Hexagonal Mn6RuCu from first principles

This crystal was derived from Mn6RuNi (P-6m2; itself made from Mn3Ir by substitution) by replacing Ni by Cu.

We optimised the atoms and lattice with plane-wave PBEsol in VASP, keeping the symmetry. For comparison we relaxed it with the machine-learned potential SevenNet-l3i5.

Computing times, on virtual CPUs of a shared server
Method | k-points | One run
PBEsol (VASP) | 9×9×10 | not given
rSCAN (Quantum ESPRESSO) | 9×9×10 | 15 min on 8 CPUs
SevenNet-l3i5 | n/a | under 1 s on 1 CPU
One run is the wall time to compute the 8-atom cell from scratch, at fixed geometry with those k-points, plus any analysis of its bands, orbitals and charges, which differs between methods.

The properties listed below are for a state with no moment on Mn. The formation energy's elemental references include antiferromagnetic fcc Mn. The density of states is a broadened average over interpolated bands, and can be 20% or more from the value at the Fermi level itself.

Property | Method and value
Formation energy (eV/atom) | PBEsol gives 0.043, SevenNet-l3i5 gives 0.042
Volume per atom (Å³) | PBEsol gives 10.88, SevenNet-l3i5 gives 11.20
Bulk modulus (GPa) | SevenNet-l3i5 gives 312
Density of states at E_F (states/eV per atom) | PBEsol gives 0.79

It has no band gap in PBEsol, and the states at the Fermi level are mainly Mn d.

At 0 K, SevenNet-l3i5 finds no imaginary vibration in a supercell of 64 atoms. In PBEsol it is unstable against its elements.

Hexagonal, P-6m2 (No. 187), with a = 5.041 Å, c = 3.955 Å
Mn 3k (0.1553, 0.3106, 1/2), 3j (0.3205, 0.1603, 0)
Cu 1f (2/3, 1/3, 1/2)
Ru 1c (1/3, 2/3, 0)